Relaxed structures: Pt3In5Al

A uniaxial stress strained Pt3In5Al along [0001]. Positive strain is tensile. Indices refer to the conventional cell of the ordered crystal (P3m1). On the cubic axes of the simpler crystal in which Al and In aren't told apart, [0001] is of the type <111>. The atoms and the rest of the lattice relaxed, so that the only stress is the imposed one.

Pt3In5Al (P3m1), -0.5% uniaxial strain along [0001], relaxed in PBEsol (VASP):
{"group": "P3m1", "cell": {"a": 4.423, "c": 11.075}, "sites": [["Al", "1a", 0, 0, 0.9154], ["In", "1a", 0, 0, 0.423], ["In", "1b", "1/3", "2/3", 0.243], ["In", "1b", "1/3", "2/3", 0.7545], ["In", "1c", "2/3", "1/3", 0.0788], ["In", "1c", "2/3", "1/3", 0.5829], ["Pt", "1a", 0, 0, 0.6786], ["Pt", "1b", "1/3", "2/3", 0.9921], ["Pt", "1c", "2/3", "1/3", 0.3318]]}

Pt3In5Al (P3m1), -1% uniaxial strain along [0001], relaxed in PBEsol (VASP):
{"group": "P3m1", "cell": {"a": 4.431, "c": 11.019}, "sites": [["Al", "1a", 0, 0, 0.9157], ["In", "1a", 0, 0, 0.4225], ["In", "1b", "1/3", "2/3", 0.2436], ["In", "1b", "1/3", "2/3", 0.7538], ["In", "1c", "2/3", "1/3", 0.0782], ["In", "1c", "2/3", "1/3", 0.5834], ["Pt", "1a", 0, 0, 0.6787], ["Pt", "1b", "1/3", "2/3", 0.9923], ["Pt", "1c", "2/3", "1/3", 0.3318]]}

Pt3In5Al (P3m1), -1.5% uniaxial strain along [0001], relaxed in PBEsol (VASP):
{"group": "P3m1", "cell": {"a": 4.44, "c": 10.964}, "sites": [["Al", "1a", 0, 0, 0.9162], ["In", "1a", 0, 0, 0.422], ["In", "1b", "1/3", "2/3", 0.2443], ["In", "1b", "1/3", "2/3", 0.7531], ["In", "1c", "2/3", "1/3", 0.0775], ["In", "1c", "2/3", "1/3", 0.5839], ["Pt", "1a", 0, 0, 0.6787], ["Pt", "1b", "1/3", "2/3", 0.9926], ["Pt", "1c", "2/3", "1/3", 0.3317]]}

Pt3In5Al (P3m1), -1.5% uniaxial strain along [0001], other dimensions held, relaxed in PBEsol (VASP):
{"group": "P3m1", "cell": {"a": 4.415, "c": 10.964}, "sites": [["Al", "1a", 0, 0, 0.916], ["In", "1a", 0, 0, 0.4225], ["In", "1b", "1/3", "2/3", 0.2437], ["In", "1b", "1/3", "2/3", 0.7536], ["In", "1c", "2/3", "1/3", 0.0781], ["In", "1c", "2/3", "1/3", 0.5834], ["Pt", "1a", 0, 0, 0.6785], ["Pt", "1b", "1/3", "2/3", 0.9924], ["Pt", "1c", "2/3", "1/3", 0.3318]]}
